Relaxed structures: IrCoGeSi

One point defect at a time was put into IrCoGeSi: Si vacancy; Ge-on-Si antisite; Ir-on-Co antisite. The perfect cell has 32 atoms. Its lattice was held, and the atoms relaxed.

IrCoGeSi (P21), relaxed in PBEsol:
{"group": "P2_1", "cell": {"a": 4.592, "b": 4.705, "c": 4.7, "beta": 90.97}, "sites": [["Co", "2a", 0.3987, 0.1458, 0.3606], ["Ge", "2a", 0.1065, 0.8395, 0.6482], ["Ir", "2a", 0.1212, 0.3572, 0.8626], ["Si", "2a", 0.4084, 0.6575, 0.1791]]}

A neutral Si vacancy in IrCoGeSi (P21), 32-atom cell, spin-polarized, relaxed in PBEsol:
31
Lattice="4.5528 4.705 -4.6611 4.5528 -4.705 -4.6611 -4.6318 -4.705 -4.7392" pbc="T T T"
Ir 2.726 -6.428 -11.182
Ge 2.654 -3.951 -10.114
Co 4.936 -3.189 -10.038
Co -0.539 -5.36 -8.807
Ge 6.215 -1.567 -8.79
Ge 1.756 -1.592 -8.67
Co -0.545 -0.534 -8.729
Ge 1.711 -6.286 -8.591
Co 3.997 -0.73 -8.553
Si 4.072 -3.083 -7.906
Si -0.437 -7.718 -7.809
Si -0.47 -3.208 -7.824
Ir 1.725 -4.018 -7.699
Ir 1.716 0.664 -7.669
Ir 6.23 0.668 -7.656
Ir -1.842 -6.371 -6.415
Ir 2.808 -1.726 -6.335
Si 4.978 -0.807 -6.21
Si 0.316 -0.711 -6.247
Ge -1.675 -4.034 -5.48
Ge 2.628 -3.999 -5.397
Co 0.445 -2.861 -5.379
Ge 2.729 0.774 -5.375
Co 5.124 -3.047 -5.25
Co 5.029 1.66 -5.22
Co -0.57 -0.684 -4.095
Ge 1.799 -1.587 -3.962
Si -0.459 -3.1 -3.246
Ir 1.648 0.663 -3.003
Ir -1.623 -1.673 -1.717
Si 0.472 -0.705 -1.427

A neutral Ge-on-Si antisite in IrCoGeSi (P21), 32-atom cell, relaxed in PBEsol:
32
Lattice="4.5528 4.705 -4.6611 4.5528 -4.705 -4.6611 -4.6318 -4.705 -4.7392" pbc="T T T"
Ir 2.769 -6.38 -11.074
Ge 2.701 -3.959 -10.08
Co 4.976 -3.063 -9.999
Co -0.539 -5.397 -8.751
Co -0.535 -0.695 -8.759
Ge 1.743 -6.297 -8.688
Ge 1.726 -1.597 -8.684
Co 4.026 -0.691 -8.67
Ge 6.34 -1.615 -8.646
Si -0.506 -7.795 -7.906
Si -0.478 -3.086 -7.903
Si 4.108 -3.087 -7.848
Ir 1.707 -4.011 -7.699
Ir 1.655 0.684 -7.681
Ir 6.271 0.653 -7.668
Ir -1.864 -6.41 -6.418
Ir 2.843 -6.401 -6.392
Ir 2.789 -1.667 -6.372
Ge 0.357 -5.454 -6.209
Si 0.371 -0.733 -6.199
Si 4.961 -0.737 -6.169
Ge -1.865 -3.942 -5.397
Ge 2.751 -3.944 -5.382
Ge 2.742 0.751 -5.375
Co 0.421 -3.006 -5.341
Co 5.008 -3.024 -5.32
Co 5.014 1.629 -5.317
Ge 1.77 -1.588 -3.99
Co -0.492 -0.67 -4.043
Si -0.441 -3.107 -3.199
Ir 1.73 0.684 -2.975
Si 0.418 -0.734 -1.506

A neutral Ir-on-Co antisite in IrCoGeSi (P21), 32-atom cell, relaxed in PBEsol:
32
Lattice="4.5528 4.705 -4.6611 4.5528 -4.705 -4.6611 -4.6318 -4.705 -4.7392" pbc="T T T"
Ir 2.745 -6.371 -11.055
Ge 2.621 -3.984 -10.069
Ir 4.941 -3.049 -10.052
Ge 1.734 -6.321 -8.679
Co -0.525 -5.439 -8.723
Ge 1.74 -1.598 -8.69
Co -0.512 -0.68 -8.712
Co 4.085 -0.683 -8.679
Ge 6.383 -1.562 -8.621
Si -0.497 -7.787 -7.9
Si -0.481 -3.09 -7.882
Si 4.095 -3.138 -7.768
Ir 1.689 -4.053 -7.674
Ir 1.719 0.699 -7.749
Ir 6.271 0.701 -7.649
Ir -1.871 -6.354 -6.415
Ir 2.847 -6.377 -6.358
Ir 2.762 -1.657 -6.382
Si 0.369 -0.757 -6.252
Si 0.315 -5.399 -6.229
Si 4.956 -0.758 -6.188
Ge 2.731 -3.952 -5.366
Ge -1.846 -3.949 -5.417
Co 4.97 -3.051 -5.355
Co 0.411 -3.05 -5.387
Ge 2.803 0.734 -5.394
Co 5.017 1.637 -5.284
Ge 1.759 -1.585 -3.997
Co -0.491 -0.721 -4.031
Si -0.441 -3.073 -3.218
Ir 1.755 0.694 -2.991
Si 0.421 -0.715 -1.496
